AgGaBr4 (Cmcm)

AgGaBr4 was derived from NaBF4 (Cmcm) by replacing F by Br, then replacing B by Ga, then replacing Na by Ag.

Structure relaxed by PBE+D3(BJ) in the program VASP. Also run on that structure: the hybrid PBE0 (VASP). Relaxed separately: the machine-learned potential MACE-MPA-0+D3(BJ).

Computing times, on virtual CPUs of a shared server
Method | k-points | One run
PBE+D3(BJ) (VASP) | 4×4×3 | 4.5 min on 1 CPU
PBE0 (VASP) | 2×2×2 | 5.2 min on 4 CPUs
MACE-MPA-0+D3(BJ) | n/a | under 1 s on 1 CPU
One run is the wall time to compute the 12-atom cell from scratch, at fixed geometry with those k-points, plus any analysis of its bands, orbitals and charges, which differs between methods.

A machine-learned potential finds that this structure, once disturbed, distorts and gains at least 10 meV per atom. The formation energy's elemental references include the Br2 molecule.

Method | Band gap (eV) | Formation energy (eV/atom) | Volume per atom (Å³) | Harmonic-mean electron mass (m_e)
PBE+D3(BJ) | 2.57 | −0.821 | 33.20 | 0.455
PBE0 | 4.63 | n/a | n/a | n/a
MACE-MPA-0+D3(BJ) | n/a | −0.890 | 33.66 | n/a

In PBE+D3(BJ) the gap is indirect; the valence edge is mainly Br p and Ag d; the conduction edge is mainly Br p and Ga s. Local-orbital LDA in the program CP2K disagrees on the volume per atom, giving 30.74 Å³.

At 0 K, MACE-MPA-0+D3(BJ) finds a vibration that is very soft or unstable.

data_AgGaBr4
_symmetry_space_group_name_H-M 'Cmcm'
_symmetry_Int_Tables_number 63
_cell_length_a 10.735
_cell_length_b 6.939
_cell_length_c 10.696
_cell_angle_alpha 90
_cell_angle_beta 90
_cell_angle_gamma 90
loop_
_atom_site_label
_atom_site_fract_x
_atom_site_fract_y
_atom_site_fract_z
Ga1 0 0.0496 0.75
Br1 0 0.7403 0.075
Br2 0.1746 0.1586 0.25
Ag1 0 0.4497 0.25

Ga has 4 Br at 2.37 Å; Ag has 4 Br at 2.75 to 2.76 Å.